Relaxed structures: TiSnS4

Biaxial strain was applied to TiSnS4 in the (0001) plane. Positive strain is tensile. The atoms and the rest of the lattice relaxed, so that the only stress is the imposed one.

TiSnS4 (P-3m1), relaxed in optB86b-vdW (VASP):
{"group": "P-3m1", "cell": {"a": 3.549, "c": 11.572}, "sites": [["S", "2d", "1/3", "2/3", 0.1321], ["S", "2d", "1/3", "2/3", 0.6174], ["Sn", "1a", 0, 0, 0], ["Ti", "1b", 0, 0, 0.5]]}

TiSnS4 (P-3m1), relaxed in LDA (SIESTA):
{"group": "P-3m1", "cell": {"a": 3.513, "c": 11.079}, "sites": [["S", "2d", "1/3", "2/3", 0.1385], ["S", "2d", "1/3", "2/3", 0.6217], ["Sn", "1a", 0, 0, 0], ["Ti", "1b", 0, 0, 0.5]]}

TiSnS4 (P-3m1), +0.8% biaxial strain in the (0001) plane, relaxed in LDA (SIESTA):
{"group": "P-3m1", "cell": {"a": 3.541, "c": 11.004}, "sites": [["S", "2d", "1/3", "2/3", 0.1385], ["S", "2d", "1/3", "2/3", 0.6215], ["Sn", "1a", 0, 0, 0], ["Ti", "1b", 0, 0, 0.5]]}

TiSnS4 (P-3m1), +1.6% biaxial strain in the (0001) plane, relaxed in LDA (SIESTA):
{"group": "P-3m1", "cell": {"a": 3.569, "c": 10.93}, "sites": [["S", "2d", "1/3", "2/3", 0.1386], ["S", "2d", "1/3", "2/3", 0.6211], ["Sn", "1a", 0, 0, 0], ["Ti", "1b", 0, 0, 0.5]]}

TiSnS4 (P-3m1), +2.4% biaxial strain in the (0001) plane, relaxed in optB86b-vdW (VASP):
{"group": "P-3m1", "cell": {"a": 3.634, "c": 11.376}, "sites": [["S", "2d", "1/3", "2/3", 0.1318], ["S", "2d", "1/3", "2/3", 0.616], ["Sn", "1a", 0, 0, 0], ["Ti", "1b", 0, 0, 0.5]]}

TiSnS4 (P-3m1), +2.4% biaxial strain in the (0001) plane, relaxed in LDA (SIESTA):
{"group": "P-3m1", "cell": {"a": 3.597, "c": 10.863}, "sites": [["S", "2d", "1/3", "2/3", 0.1385], ["S", "2d", "1/3", "2/3", 0.6207], ["Sn", "1a", 0, 0, 0], ["Ti", "1b", 0, 0, 0.5]]}

TiSnS4 (P-3m1), +2.4% biaxial strain in the (0001) plane, other dimensions held, relaxed in LDA (SIESTA):
{"group": "P-3m1", "cell": {"a": 3.597, "c": 11.083}, "sites": [["S", "2d", "1/3", "2/3", 0.1361], ["S", "2d", "1/3", "2/3", 0.6185], ["Sn", "1a", 0, 0, 0], ["Ti", "1b", 0, 0, 0.5]]}
